Relaxed structures: In4Ga4SSe7

Hydrostatic pressure was applied to In4Ga4SSe7. The atoms and the lattice relaxed at each pressure.

In4Ga4SSe7 (P3m1), relaxed in LDA (VASP):
{"group": "P3m1", "cell": {"a": 3.822, "c": 31.81}, "sites": [["Ga", "1a", 0, 0, 0.0387], ["Ga", "1a", 0, 0, 0.4551], ["Ga", "1a", 0, 0, 0.9629], ["Ga", "1c", "2/3", "1/3", 0.2035], ["In", "1a", 0, 0, 0.5362], ["In", "1c", "2/3", "1/3", 0.2846], ["In", "1c", "2/3", "1/3", 0.714], ["In", "1c", "2/3", "1/3", 0.8002], ["S", "1b", "1/3", "2/3", 0.8373], ["Se", "1b", "1/3", "2/3", 0.1683], ["Se", "1b", "1/3", "2/3", 0.3273], ["Se", "1b", "1/3", "2/3", 0.6713], ["Se", "1c", "2/3", "1/3", 0.0738], ["Se", "1c", "2/3", "1/3", 0.4199], ["Se", "1c", "2/3", "1/3", 0.5789], ["Se", "1c", "2/3", "1/3", 0.9281]]}

In4Ga4SSe7 (P3m1), at 2 GPa, relaxed in PBE+D3(BJ) (GPAW):
{"group": "P3m1", "cell": {"a": 3.827, "c": 31.355}, "sites": [["Ga", "1a", 0, 0, 0.0397], ["Ga", "1a", 0, 0, 0.4545], ["Ga", "1a", 0, 0, 0.9622], ["Ga", "1c", "2/3", "1/3", 0.2027], ["In", "1a", 0, 0, 0.5371], ["In", "1c", "2/3", "1/3", 0.2852], ["In", "1c", "2/3", "1/3", 0.7131], ["In", "1c", "2/3", "1/3", 0.8008], ["S", "1b", "1/3", "2/3", 0.8391], ["Se", "1b", "1/3", "2/3", 0.166], ["Se", "1b", "1/3", "2/3", 0.3293], ["Se", "1b", "1/3", "2/3", 0.6691], ["Se", "1c", "2/3", "1/3", 0.0762], ["Se", "1c", "2/3", "1/3", 0.4179], ["Se", "1c", "2/3", "1/3", 0.5811], ["Se", "1c", "2/3", "1/3", 0.926]]}

In4Ga4SSe7 (P3m1), at 2 GPa, relaxed in LDA (VASP):
{"group": "P3m1", "cell": {"a": 3.779, "c": 30.877}, "sites": [["Ga", "1a", 0, 0, 0.0396], ["Ga", "1a", 0, 0, 0.4542], ["Ga", "1a", 0, 0, 0.9623], ["Ga", "1c", "2/3", "1/3", 0.2022], ["In", "1a", 0, 0, 0.5369], ["In", "1c", "2/3", "1/3", 0.2849], ["In", "1c", "2/3", "1/3", 0.7133], ["In", "1c", "2/3", "1/3", 0.8013], ["S", "1b", "1/3", "2/3", 0.84], ["Se", "1b", "1/3", "2/3", 0.1657], ["Se", "1b", "1/3", "2/3", 0.3294], ["Se", "1b", "1/3", "2/3", 0.6689], ["Se", "1c", "2/3", "1/3", 0.076], ["Se", "1c", "2/3", "1/3", 0.4177], ["Se", "1c", "2/3", "1/3", 0.5813], ["Se", "1c", "2/3", "1/3", 0.9263]]}

In4Ga4SSe7 (P3m1), at 4 GPa, relaxed in PBE+D3(BJ) (GPAW):
{"group": "P3m1", "cell": {"a": 3.784, "c": 30.809}, "sites": [["Ga", "1a", 0, 0, 0.0401], ["Ga", "1a", 0, 0, 0.454], ["Ga", "1a", 0, 0, 0.9619], ["Ga", "1c", "2/3", "1/3", 0.2022], ["In", "1a", 0, 0, 0.5372], ["In", "1c", "2/3", "1/3", 0.2854], ["In", "1c", "2/3", "1/3", 0.7129], ["In", "1c", "2/3", "1/3", 0.8013], ["S", "1b", "1/3", "2/3", 0.8407], ["Se", "1b", "1/3", "2/3", 0.1647], ["Se", "1b", "1/3", "2/3", 0.3307], ["Se", "1b", "1/3", "2/3", 0.6677], ["Se", "1c", "2/3", "1/3", 0.0775], ["Se", "1c", "2/3", "1/3", 0.4166], ["Se", "1c", "2/3", "1/3", 0.5824], ["Se", "1c", "2/3", "1/3", 0.9248]]}

In4Ga4SSe7 (P3m1), at 4 GPa, relaxed in LDA (VASP):
{"group": "P3m1", "cell": {"a": 3.74, "c": 30.367}, "sites": [["Ga", "1a", 0, 0, 0.04], ["Ga", "1a", 0, 0, 0.4537], ["Ga", "1a", 0, 0, 0.9619], ["Ga", "1c", "2/3", "1/3", 0.2016], ["In", "1a", 0, 0, 0.5371], ["In", "1c", "2/3", "1/3", 0.2851], ["In", "1c", "2/3", "1/3", 0.7131], ["In", "1c", "2/3", "1/3", 0.8017], ["S", "1b", "1/3", "2/3", 0.8416], ["Se", "1b", "1/3", "2/3", 0.1644], ["Se", "1b", "1/3", "2/3", 0.3308], ["Se", "1b", "1/3", "2/3", 0.6676], ["Se", "1c", "2/3", "1/3", 0.0771], ["Se", "1c", "2/3", "1/3", 0.4165], ["Se", "1c", "2/3", "1/3", 0.5827], ["Se", "1c", "2/3", "1/3", 0.9252]]}

In4Ga4SSe7 (P3m1), at 8 GPa, relaxed in PBE+D3(BJ) (GPAW):
{"group": "P3m1", "cell": {"a": 3.709, "c": 30.149}, "sites": [["Ga", "1a", 0, 0, 0.0404], ["Ga", "1a", 0, 0, 0.4535], ["Ga", "1a", 0, 0, 0.9617], ["Ga", "1c", "2/3", "1/3", 0.2017], ["In", "1a", 0, 0, 0.5372], ["In", "1c", "2/3", "1/3", 0.2854], ["In", "1c", "2/3", "1/3", 0.7128], ["In", "1c", "2/3", "1/3", 0.8017], ["S", "1b", "1/3", "2/3", 0.8427], ["Se", "1b", "1/3", "2/3", 0.1629], ["Se", "1b", "1/3", "2/3", 0.3325], ["Se", "1b", "1/3", "2/3", 0.6659], ["Se", "1c", "2/3", "1/3", 0.0791], ["Se", "1c", "2/3", "1/3", 0.4149], ["Se", "1c", "2/3", "1/3", 0.5841], ["Se", "1c", "2/3", "1/3", 0.9234]]}

In4Ga4SSe7 (P3m1), at 8 GPa, relaxed in LDA (VASP):
{"group": "P3m1", "cell": {"a": 3.672, "c": 29.754}, "sites": [["Ga", "1a", 0, 0, 0.0405], ["Ga", "1a", 0, 0, 0.453], ["Ga", "1a", 0, 0, 0.962], ["Ga", "1c", "2/3", "1/3", 0.2012], ["In", "1a", 0, 0, 0.5369], ["In", "1c", "2/3", "1/3", 0.2851], ["In", "1c", "2/3", "1/3", 0.713], ["In", "1c", "2/3", "1/3", 0.8021], ["S", "1b", "1/3", "2/3", 0.8436], ["Se", "1b", "1/3", "2/3", 0.1628], ["Se", "1b", "1/3", "2/3", 0.3324], ["Se", "1b", "1/3", "2/3", 0.6658], ["Se", "1c", "2/3", "1/3", 0.0787], ["Se", "1c", "2/3", "1/3", 0.4148], ["Se", "1c", "2/3", "1/3", 0.5841], ["Se", "1c", "2/3", "1/3", 0.9241]]}
